Orthorhombic CaV2P2O10 from first principles

The starting structure is Materials Project mp-556243.

Method
VASP relaxed the atoms and the lattice in PBE+U, with PBE PAW potentials (O, P, Ca_pv, V_pv), a 520 eV cutoff, Gaussian smearing of 0.05 eV, U = 3.25 eV on V d and 4×4×4 k-points along the computed cell's own vectors. r2SCAN was run once at that geometry, with no U, from the same starting spins. The spins are collinear and spin–orbit coupling is left out, so no moment has an orbital part. An atom's moment is the part within a sphere round it, so the atoms' moments needn't add up to the cell's. In a test, such moments on V to Ni lay typically 0.2 to 0.4 μB from measured ordered moments. In a test, a search of spin orders like the one below ended with antiparallel spins for three in four known antiferromagnets, and with parallel ones for seven in eight ferromagnets.

Computing times, on virtual CPUs of a shared Intel Xeon server
Method | k-points | Work | Runs | Total CPU time
PBE+U (VASP) | 4×4×4 | 1 cell of 30 atoms, relaxed | 4 | 3.3 h
r2SCAN (VASP) | 4×4×4 | 1 cell of 30 atoms, fixed geometry | 1 | 1.9 h
A total includes any relaxation, mostly from another method's geometry, and further runs for band edges, spin states, other properties or references, whose cells and meshes can differ.

The PBE+U formation energy is against the pure elements, each relaxed by the same method but with no U on V. It includes the fitted corrections of Wang et al. (2021) that the Materials Project uses: −0.687 eV for each O and −1.700 eV for each V. In a test on known compounds, such values lay typically 0.05 eV per atom from measured enthalpies, and over 0.18 in one case of ten. It doesn't show whether the crystal is stable against other compounds.

Results
Net spin moment of the 30-atom cell: PBE+U gives 4.00 μB, r2SCAN gives 4.00 μB
Formation energy: PBE+U gives −2.820 eV/atom
Volume: PBE+U gives 11.51 Å³ per atom

In PBE+U the state given has parallel spins, and a gap at the computed k-points. Its spins started with sizes of 3 μB on V. The crystal was first relaxed from a start with parallel spins, and two other patterns of signs were then tried at that geometry. The first state is the one given. The nearest other had antiparallel spins that cancel, and lay within 1 meV per atom of V of it, above or below. So small a difference leaves the true order open. The relaxation kept the symmetry of the atoms and their starting spins. Any distortions of under 0.02 Å were then averaged out.

Structure
The crystal is orthorhombic (Fdd2). Its 30-atom cell in JSON:
{"lattice_angstrom": [[0.0, 8.0306, 3.6559], [5.8786, 0.0, 3.6559], [5.8786, 8.0306, 0.0]], "species": ["O", "O", "O", "O", "O", "O", "O", "O", "O", "O", "O", "O", "O", "O", "O", "O", "O", "O", "O", "O", "P", "P", "P", "P", "Ca", "Ca", "V", "V", "V", "V"], "fractional": [[0.2512, 0.5793, 0.4477], [0.8293, 0.6589, 0.34], [0.6373, 0.3176, 0.3935], [0.5282, 0.8023, 0.6707], [0.9447, 0.217, 0.759], [0.1076, 0.4195, 0.3649], [0.91, 0.0783, 0.4207], [0.6589, 0.8293, 0.1717], [0.0783, 0.91, 0.5911], [0.491, 0.1707, 0.3053], [0.5793, 0.2512, 0.7218], [0.1707, 0.491, 0.033], [0.217, 0.9447, 0.0793], [0.8851, 0.142, 0.1424], [0.4195, 0.1076, 0.108], [0.142, 0.8851, 0.8305], [0.5984, 0.8565, 0.9324], [0.3176, 0.6373, 0.6516], [0.8023, 0.5282, 0.9988], [0.8565, 0.5984, 0.6127], [0.4533, 0.0386, 0.9619], [0.2881, 0.7038, 0.7967], [0.0386, 0.4533, 0.5462], [0.7038, 0.2881, 0.2114], [0.4998, 0.4998, 0.0002], [0.2498, 0.2498, 0.7502], [0.3458, 0.8759, 0.3946], [0.8759, 0.3458, 0.3837], [0.8554, 0.8663, 0.9042], [0.8663, 0.8554, 0.3741]]}

Spin moments in μB, in the same order of atoms:
PBE+U: 0.00 −0.12 0.00 0.00 0.00 0.00 −0.12 −0.12 −0.12 0.00 0.00 0.00 0.00 0.00 0.00 0.00 0.00 0.00 0.00 0.00 0.00 0.00 0.00 0.00 0.01 0.01 1.09 1.09 1.09 1.09
r2SCAN: 0.01 −0.16 0.00 0.01 0.00 0.00 −0.16 −0.16 −0.16 0.00 0.01 0.00 0.00 0.00 0.00 0.00 0.00 0.00 0.01 0.00 0.01 0.01 0.01 0.01 0.01 0.01 1.09 1.09 1.09 1.09

Experiment
The measured lattice constant c is 7.163 Å (Nath et al., 2008; one of 2 reports), while PBE+U gives 7.312 Å. The measured lattice constant a is 11.774 Å (Nath et al., 2008; one of 2 reports), while PBE+U gives 11.757 Å. The measured lattice constant b is 15.777 Å (Nath et al., 2008; one of 2 reports), while PBE+U gives 16.061 Å. The measured ordered moment of V is 0.9 μB at 2 K (Nath et al., 2008; it includes the orbital moment), while PBE+U gives 1.09 μB.